Computed properties of MgCdZn3Te5 (Imm2)

The starting structure is that of ZnTe (F-43m), with 1/5 of the Zn replaced by Cd and 1/5 of the Zn replaced by Mg in one ordered arrangement.

Our DFT code relaxed the cell in HSE06, with our DFT code's soft PAW datasets, plane waves to 420 eV, Gaussian smearing of 0.02 eV. A copy was also relaxed with r2SCAN (our DFT code) and the machine-learned potential PET-MAD-S 1.6.

Computing times, on virtual CPUs of a shared AMD EPYC server
Method | k-points | One run
HSE06 (our DFT code) | 6×6×6 | 78 s on 12 CPUs
HSE06 (VASP) | 4×4×4 | not given
r2SCAN (our DFT code) | 6×6×6 | 2.8 min on 1 CPU
MS0 (VASP) | 6×6×6 | not given
MS2 (VASP) | 6×6×6 | not given
HSEsol (our DFT code) | 3×3×3 | 54 s on 2 CPUs
PET-MAD-S 1.6 | n/a | under 1 s on 1 CPU
One run is the wall time to compute the 10-atom cell from scratch, at fixed geometry with those k-points, plus any analysis of its bands, orbitals and charges, which differs between methods. Semilocal runs correct the energies, forces and stresses of HSE06 (VASP) for a coarse k-mesh, and a single run's time leaves them out.

Spin-orbit coupling is left out of the properties listed below, though the crystal holds Te.

The crystal is orthorhombic, Imm2 (No. 44), with a = 4.436 Å, b = 4.440 Å, c = 31.629 Å. Its sites are Mg 2a (0, 0, 0.0958); Zn 2a (0, 0, 0.3054), 2a (0, 0, 0.9003), 2a (0, 0, 0.4952); Cd 2a (0, 0, 0.7033); Te 2b (0, 1/2, 0.1484), 2b (1/2, 0, 0.2582), 2b (0, 1/2, 0.3528), 2b (1/2, 0, 0.4477), 2b (1/2, 0, 0.0427).

Property | HSE06 | r2SCAN | PET-MAD-S 1.6
Band gap (eV) | 2.11 | 1.75 | n/a
Formation energy (eV/atom) | −0.689 | −0.651 | −0.682
Volume per atom (Å³) | 31.15 | 30.85 | 30.76
Bulk modulus (GPa) | n/a | n/a | 42

In HSE06 the gap is direct; the valence edge is mainly Te p; the conduction edge is mainly Te s and Zn s. Local-orbital LDA in the program SIESTA disagrees on the formation energy, giving −0.348 eV/atom. PBEsol in our DFT code disagrees on the formation energy, giving −0.470 eV/atom.

At 0 K, PBEsol in our DFT code finds no imaginary vibration at the zone centre.